Relaxed structures: WMoO2S2

Biaxial strain was applied to WMoO2S2 in the (0001) plane. Positive strain is tensile. Indices refer to the conventional cell of the ordered crystal (P-6m2). The atoms and the rest of the lattice relaxed, so that the only stress is the imposed one.

WMoO2S2 (P-6m2), -1% biaxial strain in the (0001) plane, relaxed in PBE+D3(BJ) (GPAW):
{"group": "P-6m2", "cell": {"a": 2.939, "c": 11.282}, "sites": [["Mo", "1a", 0, 0, 0], ["O", "2h", "1/3", "2/3", 0.1059], ["S", "2g", 0, 0, 0.353], ["W", "1d", "1/3", "2/3", 0.5]]}

WMoO2S2 (P-6m2), +1% biaxial strain in the (0001) plane, relaxed in PBE+D3(BJ) (GPAW):
{"group": "P-6m2", "cell": {"a": 2.998, "c": 11.188}, "sites": [["Mo", "1a", 0, 0, 0], ["O", "2h", "1/3", "2/3", 0.1057], ["S", "2g", 0, 0, 0.3539], ["W", "1d", "1/3", "2/3", 0.5]]}

WMoO2S2 (P-6m2), +2% biaxial strain in the (0001) plane, relaxed in PBE+D3(BJ) (GPAW) (doubtful):
{"group": "P-6m2", "cell": {"a": 3.028, "c": 11.157}, "sites": [["Mo", "1a", 0, 0, 0], ["O", "2h", "1/3", "2/3", 0.1055], ["S", "2g", 0, 0, 0.3545], ["W", "1d", "1/3", "2/3", 0.5]]}

WMoO2S2 (P-6m2), +2% biaxial strain in the (0001) plane, other dimensions held, relaxed in PBE+D3(BJ) (GPAW):
{"group": "P-6m2", "cell": {"a": 3.028, "c": 11.237}, "sites": [["Mo", "1a", 0, 0, 0], ["O", "2h", "1/3", "2/3", 0.1048], ["S", "2g", 0, 0, 0.3554], ["W", "1d", "1/3", "2/3", 0.5]]}
